Relaxed structures: Ga5AlAs4Sb2

In Ga5AlAs4Sb2, every Sb atom was replaced by N or Bi. Each began in the structure of Ga5AlAs4Sb2, and the atoms and the lattice relaxed within its symmetry.

Ga5AlAs4Sb2 (P3m1), relaxed in CAM-B3LYP (VASP):
{"group": "P3m1", "cell": {"a": 4.101, "c": 20.382}, "sites": [["Al", "1a", 0, 0, 0.8295], ["As", "1a", 0, 0, 0.2913], ["As", "1c", "2/3", "1/3", 0.1305], ["As", "1c", "2/3", "1/3", 0.452], ["As", "1c", "2/3", "1/3", 0.7913], ["Ga", "1a", 0, 0, 0.1697], ["Ga", "1a", 0, 0, 0.4913], ["Ga", "1c", "2/3", "1/3", 0.0096], ["Ga", "1c", "2/3", "1/3", 0.3305], ["Ga", "1c", "2/3", "1/3", 0.6702], ["Sb", "1a", 0, 0, 0.6215], ["Sb", "1a", 0, 0, 0.9606]]}

Ga5AlAs4Sb2 (P3m1), relaxed in CAM-B3LYP+SOC (our DFT code):
{"group": "P3m1", "cell": {"a": 4.105, "c": 20.361}, "sites": [["Al", "1a", 0, 0, 0.8295], ["As", "1a", 0, 0, 0.2912], ["As", "1c", "2/3", "1/3", 0.1304], ["As", "1c", "2/3", "1/3", 0.4521], ["As", "1c", "2/3", "1/3", 0.7914], ["Ga", "1a", 0, 0, 0.1696], ["Ga", "1a", 0, 0, 0.4914], ["Ga", "1c", "2/3", "1/3", 0.0094], ["Ga", "1c", "2/3", "1/3", 0.3304], ["Ga", "1c", "2/3", "1/3", 0.6702], ["Sb", "1a", 0, 0, 0.6216], ["Sb", "1a", 0, 0, 0.9606]]}

Ga5AlAs4N2 (P3m1), unstable to distortion according to a learned potential, relaxed in r2SCAN (our DFT code):
{"group": "P3m1", "cell": {"a": 3.749, "c": 18.454}, "sites": [["Al", "1a", 0, 0, 0.8454], ["As", "1a", 0, 0, 0.2898], ["As", "1c", "2/3", "1/3", 0.1069], ["As", "1c", "2/3", "1/3", 0.4729], ["As", "1c", "2/3", "1/3", 0.7924], ["Ga", "1a", 0, 0, 0.1577], ["Ga", "1a", 0, 0, 0.5272], ["Ga", "1c", "2/3", "1/3", 0.3418], ["Ga", "1c", "2/3", "1/3", 0.6607], ["Ga", "1c", "2/3", "1/3", 0.9738], ["N", "1a", 0, 0, 0.6323], ["N", "1a", 0, 0, 0.9472]]}

Ga5AlAs4N2 (P3m1), unstable to distortion according to a learned potential, relaxed in PBEsol (our DFT code):
{"group": "P3m1", "cell": {"a": 3.738, "c": 18.484}, "sites": [["Al", "1a", 0, 0, 0.846], ["As", "1a", 0, 0, 0.2895], ["As", "1c", "2/3", "1/3", 0.1064], ["As", "1c", "2/3", "1/3", 0.4728], ["As", "1c", "2/3", "1/3", 0.7918], ["Ga", "1a", 0, 0, 0.1578], ["Ga", "1a", 0, 0, 0.5278], ["Ga", "1c", "2/3", "1/3", 0.3422], ["Ga", "1c", "2/3", "1/3", 0.66], ["Ga", "1c", "2/3", "1/3", 0.9732], ["N", "1a", 0, 0, 0.6327], ["N", "1a", 0, 0, 0.9478]]}

Ga5AlAs4Bi2 (P3m1), relaxed in PBEsol (our DFT code):
{"group": "P3m1", "cell": {"a": 4.137, "c": 20.648}, "sites": [["Al", "1a", 0, 0, 0.8281], ["As", "1a", 0, 0, 0.2917], ["As", "1c", "2/3", "1/3", 0.1349], ["As", "1c", "2/3", "1/3", 0.4485], ["As", "1c", "2/3", "1/3", 0.792], ["Bi", "1a", 0, 0, 0.6178], ["Bi", "1a", 0, 0, 0.9612], ["Ga", "1a", 0, 0, 0.1719], ["Ga", "1a", 0, 0, 0.4844], ["Ga", "1c", "2/3", "1/3", 0.0166], ["Ga", "1c", "2/3", "1/3", 0.3283], ["Ga", "1c", "2/3", "1/3", 0.6728]]}

Ga5AlAs4Bi2 (P3m1), held on the lattice of Ga5AlAs4Sb2, relaxed in r2SCAN (our DFT code):
{"group": "P3m1", "cell": {"a": 4.107, "c": 20.352}, "sites": [["Al", "1a", 0, 0, 0.8278], ["As", "1a", 0, 0, 0.2919], ["As", "1c", "2/3", "1/3", 0.1345], ["As", "1c", "2/3", "1/3", 0.4491], ["As", "1c", "2/3", "1/3", 0.7921], ["Bi", "1a", 0, 0, 0.6183], ["Bi", "1a", 0, 0, 0.9609], ["Ga", "1a", 0, 0, 0.1717], ["Ga", "1a", 0, 0, 0.4853], ["Ga", "1c", "2/3", "1/3", 0.0156], ["Ga", "1c", "2/3", "1/3", 0.3284], ["Ga", "1c", "2/3", "1/3", 0.6724]]}

Ga5AlAs4Bi2 (P3m1), held on the lattice of Ga5AlAs4Sb2, relaxed in PBEsol (our DFT code):
{"group": "P3m1", "cell": {"a": 4.1, "c": 20.304}, "sites": [["Al", "1a", 0, 0, 0.8277], ["As", "1a", 0, 0, 0.2921], ["As", "1c", "2/3", "1/3", 0.1353], ["As", "1c", "2/3", "1/3", 0.4489], ["As", "1c", "2/3", "1/3", 0.7924], ["Bi", "1a", 0, 0, 0.6176], ["Bi", "1a", 0, 0, 0.9609], ["Ga", "1a", 0, 0, 0.1718], ["Ga", "1a", 0, 0, 0.4842], ["Ga", "1c", "2/3", "1/3", 0.0164], ["Ga", "1c", "2/3", "1/3", 0.3282], ["Ga", "1c", "2/3", "1/3", 0.6727]]}
